Computed properties of ZnSnGePBi (P1)

ZnSnGePBi was modelled from CdSnGePAs (P1) by replacing Cd by Zn, then replacing As by Bi.

How was it computed?
r2SCAN: meta-GGA DFT (our DFT code), gave the structure
PBEsol: plane-wave DFT (our DFT code), relaxed for itself
PET-MAD-S 1.6: machine-learned potential, relaxed for itself
BLYP: plane-wave DFT (VASP), at the r2SCAN geometry

Computing times, on virtual CPUs of a shared AMD EPYC server
Method | k-points | One run
r2SCAN (our DFT code) | 10×9×7 | 2.6 min on 2 CPUs
r2SCAN (VASP) | 10×9×7 | not given
PBEsol (our DFT code) | 10×9×7 | 3.1 min on 1 CPU
BLYP (VASP) | 10×9×7 | not given
rSCAN (VASP) | 10×9×7 | not given
v2-sregTM (VASP) | 10×9×7 | not given
HSE06 (our DFT code) | 10×9×7 | 1.9 min on 8 CPUs
HISS (our DFT code) | 10×9×7 | 2.6 min on 8 CPUs
PET-MAD-S 1.6 | n/a | under 1 s on 1 CPU
One run is the wall time to compute the 5-atom cell from scratch, at fixed geometry with those k-points, plus any analysis of its bands, orbitals and charges, which differs between methods.

The formation energy's elemental references include orthorhombic P. The density of states is a broadened average over interpolated bands, and can be 20% or more from the value at the Fermi level itself.

Where are the atoms?
The crystal is triclinic, P1 (No. 1), with a = 4.202 Å, b = 4.978 Å, c = 6.430 Å, α = 68.4°, β = 89.5°, γ = 87.4°. Its sites are P (0.775, 0.204, 0.264); Ge (0.247, 0.491, 0.251); Bi (0.296, 0.435, 0.694); Zn (0.971, 0.974, 0.023); Sn (0.775, 0.848, 0.674).

What is known of its stability?
At 0 K, PET-MAD-S 1.6 finds no imaginary vibration in a supercell of 80 atoms. In r2SCAN it is unstable against its elements.

What does the calculation predict?
Method | Formation energy (eV/atom) | Volume per atom (Å³) | Bulk modulus (GPa) | Density of states within 0.4 eV of E_F (states/eV per atom)
r2SCAN | 0.107 | 24.98 | n/a | 0.15
PBEsol | 0.099 | 24.30 | n/a | 0.22
PET-MAD-S 1.6 | 0.099 | 24.95 | 50 | n/a
BLYP | n/a | n/a | n/a | 0.21

It has no band gap in r2SCAN.